Relaxed structures: Ga3AlO6

Biaxial strain was applied to Ga3AlO6 in the (001) plane. Positive strain is tensile. Indices refer to the conventional cell of the ordered crystal (Cm). The atoms and the rest of the lattice relaxed, so that the only stress is the imposed one.

Ga3AlO6 (Cm), -1.6% biaxial strain in the (001) plane, relaxed in PBEsol (VASP):
{"group": "Cm", "cell": {"a": 12.002, "b": 2.976, "c": 5.827, "beta": 103.49}, "sites": [["Al", "2a", 0.0936, 0, 0.7983], ["Ga", "2a", 0.1579, 0.5, 0.315], ["Ga", "2a", 0.3434, 0, 0.6836], ["Ga", "2a", 0.4057, 0.5, 0.1987], ["O", "2a", 0.0107, 0.5, 0.7526], ["O", "2a", 0.165, 0, 0.1027], ["O", "2a", 0.1701, 0, 0.5661], ["O", "2a", 0.3277, 0.5, 0.4395], ["O", "2a", 0.3312, 0.5, 0.8878], ["O", "2a", 0.4947, 0, 0.2557]]}

Ga3AlO6 (Cm), -0.8% biaxial strain in the (001) plane, relaxed in PBEsol (VASP):
{"group": "Cm", "cell": {"a": 12.1, "b": 3.001, "c": 5.795, "beta": 103.51}, "sites": [["Al", "2a", 0.0915, 0, 0.7958], ["Ga", "2a", 0.1581, 0.5, 0.3139], ["Ga", "2a", 0.343, 0, 0.6846], ["Ga", "2a", 0.4079, 0.5, 0.2016], ["O", "2a", 0.01, 0.5, 0.7503], ["O", "2a", 0.1629, 0, 0.1014], ["O", "2a", 0.1707, 0, 0.5674], ["O", "2a", 0.327, 0.5, 0.4382], ["O", "2a", 0.3334, 0.5, 0.8892], ["O", "2a", 0.4955, 0, 0.2576]]}

Ga3AlO6 (Cm), +0.8% biaxial strain in the (001) plane, relaxed in PBEsol (VASP):
{"group": "Cm", "cell": {"a": 12.295, "b": 3.049, "c": 5.743, "beta": 103.68}, "sites": [["Al", "2a", 0.4117, 0.5, 0.2081], ["Ga", "2a", 0.0886, 0, 0.7935], ["Ga", "2a", 0.1574, 0.5, 0.3143], ["Ga", "2a", 0.3419, 0, 0.6872], ["O", "2a", 0.0036, 0.5, 0.74], ["O", "2a", 0.1628, 0, 0.1094], ["O", "2a", 0.1742, 0, 0.5642], ["O", "2a", 0.3284, 0.5, 0.4302], ["O", "2a", 0.3407, 0.5, 0.8997], ["O", "2a", 0.4908, 0, 0.2533]]}

Ga3AlO6 (Cm), +1.6% biaxial strain in the (001) plane, relaxed in PBEsol (VASP):
{"group": "Cm", "cell": {"a": 12.392, "b": 3.073, "c": 5.72, "beta": 103.79}, "sites": [["Al", "2a", 0.4129, 0.5, 0.2095], ["Ga", "2a", 0.0873, 0, 0.7917], ["Ga", "2a", 0.1574, 0.5, 0.3141], ["Ga", "2a", 0.3421, 0, 0.6874], ["O", "2a", 0.0034, 0.5, 0.7394], ["O", "2a", 0.1611, 0, 0.1093], ["O", "2a", 0.1747, 0, 0.5655], ["O", "2a", 0.328, 0.5, 0.4289], ["O", "2a", 0.3422, 0.5, 0.8996], ["O", "2a", 0.491, 0, 0.2546]]}

Ga3AlO6 (Cm), +1.6% biaxial strain in the (001) plane, other dimensions held, relaxed in PBEsol (VASP):
{"group": "Cm", "cell": {"a": 12.392, "b": 3.073, "c": 5.773, "beta": 103.79}, "sites": [["Al", "2a", 0.4121, 0.5, 0.2084], ["Ga", "2a", 0.0882, 0, 0.793], ["Ga", "2a", 0.1571, 0.5, 0.3147], ["Ga", "2a", 0.3424, 0, 0.6869], ["O", "2a", 0.004, 0.5, 0.7393], ["O", "2a", 0.1605, 0, 0.11], ["O", "2a", 0.1747, 0, 0.5657], ["O", "2a", 0.3279, 0.5, 0.4286], ["O", "2a", 0.3427, 0.5, 0.899], ["O", "2a", 0.4904, 0, 0.2543]]}
